Trigonal Mg2Sc3MnS8 from first principles

The starting structure is Materials Project mp-1247447.

How was it computed?
VASP relaxed the cell in r2SCAN, with PBE PAW potentials (Mg, S, Sc_sv, Mn_pv), a 500 eV cutoff, Gaussian smearing of 0.1 eV. A copy was also relaxed with PBEsol (Quantum ESPRESSO) and the machine-learned potential MACE-MPA-0.

Computing times, on virtual CPUs of a shared Intel Xeon server
Method | k-points | One run
r2SCAN (VASP) | 5×5×5 | not given
r2SCAN (GPAW) | 5×5×5 | 10 min on 8 CPUs
PBEsol (Quantum ESPRESSO) | 5×5×5 | not given
MS1 (VASP) | 5×5×5 | not given
MACE-MPA-0 | n/a | under 1 s on 1 CPU
PBEsol+DMFT (w2dynamics) | 6×6×6 | not given
One run is the wall time to compute the 14-atom cell from scratch, at fixed geometry with those k-points, plus any analysis of its bands, orbitals and charges, which differs between methods. DMFT's k-points and times are for primitive cells, which can have fewer atoms, and one run covers its bands and all the iterations of its loop.

r2SCAN tends to overstate a metal's moments. The formation energy's elemental references include antiferromagnetic fcc Mn and the S8 molecule. The density of states is a broadened average over interpolated bands, and can be 20% or more from the value at the Fermi level itself. The spins were started parallel, and another order may lie lower.

Where are the atoms?
data_Mg2Sc3MnS8
_symmetry_space_group_name_H-M 'R-3m'
_symmetry_Int_Tables_number 166
_cell_length_a 7.495
_cell_length_b 7.495
_cell_length_c 18.221
_cell_angle_alpha 90
_cell_angle_beta 90
_cell_angle_gamma 120
loop_
_atom_site_label
_atom_site_fract_x
_atom_site_fract_y
_atom_site_fract_z
Mg1 0 0 0.375
S1 0 0 0.2424
S2 0.1538 0.3075 0.0829
Sc1 0 0.5 0.5
Mn1 0 0 0

What does the calculation predict?
Property | r2SCAN | PBEsol | MACE-MPA-0
Formation energy (eV/atom) | −1.808 | −1.552 | −1.524
Spin moment per atom (μB) | 0.29 | 0.29 | n/a
Volume per atom (Å³) | 21.11 | 20.48 | 21.36
Bulk modulus (GPa) | n/a | n/a | 70
Density of states within 0.4 eV of E_F (states/eV per atom) | 0.15 | 0.15 | n/a

It has no band gap in r2SCAN, and the states at the Fermi level are mainly Mn d and S p. The hybrid HSE06 in the program VASP has no result, as it failed a test of convergence. Dynamical mean-field theory (PBEsol+DMFT in w2dynamics; U = 6 eV and J = 0.76 eV on Mn d; a static U of 3 eV on S p) describes the paramagnet at 600 K. Such results depend on U and J, and some true Mott insulators stay metals. The paramagnet is a bad metal with frozen moments, and no quasiparticles at the Fermi level. It has unscreened d moments of up to 3.9 μB.

What is known of its stability?
At 0 K, MACE-MPA-0 finds no imaginary vibration at the zone centre.